Relaxed structures: Pt2PdNi3

In Pt2PdNi3, one Ni atom in 18 (site 3 of 3) was replaced by Co or Ga. All runs used one cell of 36 atoms, in which the atoms and the lattice relaxed.

Pt2PdNi3 (C2), spin-polarized, relaxed in PBEsol:
{"group": "C2", "cell": {"a": 4.534, "b": 7.944, "c": 4.509, "beta": 108.37}, "sites": [["Ni", "2a", 0, 0.3349, 0], ["Ni", "2a", 0, 0.9987, 0], ["Ni", "2b", 0, 0.8358, 0.5], ["Pd", "2a", 0, 0.6745, 0], ["Pt", "2b", 0, 0.1636, 0.5], ["Pt", "2b", 0, 0.4925, 0.5]]}

Pt2PdNi3 (C2), spin-polarized, relaxed in r2SCAN:
{"group": "C2", "cell": {"a": 4.562, "b": 8.031, "c": 4.541, "beta": 108.16}, "sites": [["Ni", "2a", 0, 0.3352, 0], ["Ni", "2a", 0, 0.9977, 0], ["Ni", "2b", 0, 0.8365, 0.5], ["Pd", "2a", 0, 0.6746, 0], ["Pt", "2b", 0, 0.1639, 0.5], ["Pt", "2b", 0, 0.492, 0.5]]}

Co substituting for Ni (site 3 of 3) in Pt2PdNi3 (C2), 1 in 18, spin-polarized, relaxed in PBEsol:
36
Lattice="5.3354 3.9752 4.3324 -5.3354 3.9752 -4.3324 -2.9333 0 8.5219" pbc="T T T"
Pt -3.801 3.92 -2.178
Ni -4.528 2.661 -0.051
Pd -2.261 1.391 -0.024
Ni 0.017 2.664 0.015
Ni -2.263 3.964 -0.021
Pd -0.007 5.366 0
Ni -0.004 7.94 -0.003
Pt -0.733 1.3 2.131
Ni -3 2.669 2.108
Pt -5.268 3.912 2.083
Pt -0.734 3.914 2.134
Pt -3.004 5.277 2.105
Ni -0.733 6.646 2.131
Co 1.534 2.68 2.154
Pt 1.534 5.273 2.154
Pd -3.736 1.386 4.237
Ni -6.008 2.661 4.217
Ni -3.735 3.965 4.237
Pd 0.801 1.389 4.281
Ni -1.471 2.662 4.263
Ni 3.051 2.664 4.293
Ni 0.806 3.958 4.275
Pd -1.465 5.361 4.261
Ni -1.465 7.94 4.261
Pt -2.197 1.302 6.393
Ni -4.468 2.671 6.367
Ni 0.067 2.669 6.415
Pt -2.198 3.915 6.396
Pt 2.333 3.915 6.435
Pt -4.468 5.275 6.367
Pt 0.067 5.276 6.415
Ni -2.2 6.645 6.39
Pd -0.666 1.389 8.55
Ni 1.606 2.662 8.567
Ni -0.671 3.958 8.555
Pt 0.869 3.914 10.697

Co substituting for Ni (site 3 of 3) in Pt2PdNi3 (C2), 1 in 18, spin-polarized, relaxed in r2SCAN:
36
Lattice="5.3748 4.0214 4.3756 -5.3748 4.0214 -4.3756 -2.9354 0 8.583" pbc="T T T"
Pt -3.828 3.962 -2.202
Ni -4.558 2.692 -0.058
Pd -2.271 1.409 -0.032
Ni -2.279 4.003 -0.028
Pd -0.01 5.43 0.004
Ni -0.002 8.024 0
Pt -0.74 1.316 2.145
Ni -3.015 2.708 2.117
Pt -5.296 3.949 2.09
Pt -3.02 5.341 2.116
Co 1.547 2.707 2.174
Pt -0.737 3.957 2.155
Pt 1.547 5.342 2.174
Ni -0.732 6.731 2.15
Ni -6.033 2.692 4.238
Pd -3.748 1.401 4.262
Pd 0.812 1.41 4.317
Ni -1.472 2.697 4.293
Ni 3.076 2.702 4.337
Ni -3.749 4.004 4.261
Ni 0.824 3.995 4.316
Pd -1.468 5.422 4.293
Ni -1.467 8.025 4.294
Pt -2.196 1.32 6.439
Ni -4.484 2.709 6.404
Pt -2.196 3.954 6.448
Pt -4.476 5.337 6.409
Ni -2.201 6.729 6.438
Ni 0.079 2.703 6.465
Pt 2.355 3.954 6.482
Pt 0.079 5.344 6.465
Pd -0.654 1.41 8.614
Ni -2.917 2.702 8.594
Ni 1.63 2.697 8.637
Ni -0.666 3.995 8.615
Pt 0.895 3.957 10.775

Ga substituting for Ni (site 3 of 3) in Pt2PdNi3 (C2), 1 in 18, spin-polarized, relaxed in PBEsol:
36
Lattice="5.349 3.9915 4.342 -5.349 3.9915 -4.342 -2.9267 0 8.5235" pbc="T T T"
Pt -3.81 3.918 -2.184
Ni -4.544 2.672 -0.056
Pd -2.278 1.39 -0.028
Ni -2.274 3.978 -0.027
Ni -2.248 6.664 -0.004
Pt -0.758 1.29 2.129
Ni -3.011 2.684 2.099
Pt -5.273 3.928 2.077
Pt -0.754 3.935 2.127
Pt -3.02 5.304 2.107
Ni -0.735 6.667 2.139
Ga 1.539 2.672 2.158
Pt 1.539 5.301 2.158
Pd -3.728 1.393 4.233
Ni -6.002 2.672 4.211
Ni -3.734 3.976 4.233
Pd 0.808 1.407 4.281
Ni -1.468 2.675 4.255
Ni 0.792 3.999 4.304
Pd -1.47 5.385 4.263
Ni -1.464 7.967 4.264
Pt -2.178 1.312 6.39
Ni -4.462 2.675 6.358
Ni 0.076 2.683 6.419
Pt -2.177 3.924 6.393
Pt 2.329 3.924 6.445
Pt -4.44 5.281 6.367
Pt 0.076 5.314 6.419
Ni -2.186 6.675 6.398
Ni -2.95 2.672 8.5
Ni -0.64 3.999 8.534
Pd -2.919 5.381 8.525
Ni -2.923 7.969 8.524
Pd -0.657 1.407 8.557
Ni 1.619 2.675 8.583
Pt 0.905 3.935 10.711

Ga substituting for Ni (site 3 of 3) in Pt2PdNi3 (C2), 1 in 18, spin-polarized, relaxed in r2SCAN:
36
Lattice="5.3885 4.0346 4.3851 -5.3885 4.0346 -4.3851 -2.9296 0 8.5851" pbc="T T T"
Pt -3.836 3.944 -2.208
Ni -4.566 2.703 -0.06
Pd -2.29 1.405 -0.032
Ni -2.287 4.009 -0.028
Ni -2.26 6.738 0.004
Pt -0.76 1.301 2.147
Ni -3.026 2.72 2.114
Pt -5.301 3.977 2.085
Pt -0.751 3.968 2.142
Pt -3.028 5.365 2.117
Ga 1.552 2.697 2.177
Pt 1.552 5.355 2.177
Ni -0.735 6.746 2.152
Ni -6.037 2.703 4.229
Pd -3.747 1.409 4.263
Pd 0.833 1.434 4.314
Ni -1.47 2.702 4.286
Ni -3.749 4.015 4.262
Pd -1.467 5.444 4.291
Ni -1.465 8.05 4.292
Ni 0.801 4.028 4.355
Pt -2.186 1.33 6.438
Ni -4.479 2.712 6.403
Pt -2.178 3.966 6.437
Pt -4.454 5.336 6.407
Ni -2.189 6.755 6.44
Ni 0.087 2.722 6.47
Pt 2.352 3.966 6.503
Pt 0.087 5.389 6.47
Pd -0.659 1.434 8.626
Ni -2.954 2.703 8.551
Ni -0.626 4.028 8.584
Pd -2.924 5.44 8.586
Ni -2.927 8.044 8.582
Ni 1.644 2.702 8.653
Pt 0.925 3.968 10.797
